Crystal record: Cu2In2STe3 (C2)

Cu2In2STe3 was built from Cu2Ga2SSe3 (C2; itself made from CuGaSe2 by substitution) by replacing Ga by In, then replacing Se by Te.

How was it computed?
GPAW relaxed the cell in PBE, with GPAW's PBE PAW data sets, plane waves to 550 eV, Gaussian smearing of 0.02 eV. That geometry also served for the hybrid HSE06 (VASP) and PBE+U (VASP; U = 7 eV on Cu d).

Computing times, on virtual CPUs of a shared server
Method | k-points | One run
PBE (GPAW) | 5×5×5 | 3.6 min on 2 CPUs
PBE+U (VASP) | 5×5×5 | not given
r2SCAN (GPAW) | 5×5×5 | 12 min on 2 CPUs
HSE06 (VASP) | 3×3×3 | not given
One run is the wall time to compute the 8-atom cell from scratch, at fixed geometry with those k-points, plus any analysis of its bands, orbitals and charges, which differs between methods.

Spin-orbit coupling is left out of the properties listed below, though the crystal holds Te. The formation energy's elemental references include the S8 molecule.

What does the calculation predict?
Property | Method and value
Band gap (eV) | PBE gives 0.07, HSE06 gives 0.82, PBE+U gives 0.35
Formation energy (eV/atom) | PBE gives −0.320
Volume per atom (Å³) | PBE gives 28.53
Harmonic-mean electron mass (m_e) | PBE+U gives 0.052
Harmonic-mean hole mass (m_e) | PBE+U gives 0.20

The PBE gap is so narrow that the bands may be crossed or inverted.

What is known of its stability?
At 0 K, the machine-learned potential PET-MAD-S 1.6 finds no imaginary vibration in a supercell of 64 atoms.

Where are the atoms?
The crystal is monoclinic (C2). Its primitive cell in POSCAR format:
Cu2In2STe3
1.0
6.8316 -3.0501 0.0292
6.8316 3.0501 0.0292
-2.7465 0 5.4654
S Cu In Te
1 2 2 3
Direct
0.6495 0.3505 0
0.9674 0.2594 0.3363
0.7406 0.0326 0.6637
0.5164 0.7245 0.884
0.2755 0.4836 0.116
0.0947 0.9053 0.5
0.3772 0.1212 0.2885
0.8788 0.6228 0.7115

In has 1 S at 2.58 and 3 Te at 2.82 to 2.86 Å; Cu has 1 S at 2.31 and 3 Te at 2.61 to 2.63 Å.